Relaxed structures: BeTe

In BeTe, a fraction x of the Be atoms was replaced by Mg. Every composition used one cell of 8 atoms with 4 of these sites, and the atoms and the lattice relaxed.

MgBe3Te4 (P-43m), relaxed in LDA (VASP):
{"group": "P-43m", "cell": {"a": 5.786}, "sites": [["Be", "3c", 0, 0.5, 0.5], ["Mg", "1a", 0, 0, 0], ["Te", "4e", 0.2664, 0.2664, 0.7336]]}

Mg3BeTe4 (P-43m), relaxed in LDA (VASP):
{"group": "P-43m", "cell": {"a": 6.179}, "sites": [["Be", "1b", 0.5, 0.5, 0.5], ["Mg", "3d", 0, 0, 0.5], ["Te", "4e", 0.2706, 0.2706, 0.2706]]}
